Relaxed structures: NpOSe

In NpOSe, a fraction x of the Np atoms was replaced by Th. Every composition used one cell of 12 atoms with 4 of these sites, and the atoms and the lattice relaxed.

ThOSe (P4/nmm), relaxed in PBEsol (VASP):
{"group": "P4/nmm", "origin": 2, "cell": {"a": 3.999, "c": 6.992}, "sites": [["O", "2a", 0.25, 0.75, 0], ["Se", "2c", 0.25, 0.25, 0.3645], ["Th", "2c", 0.25, 0.25, 0.8115]]}
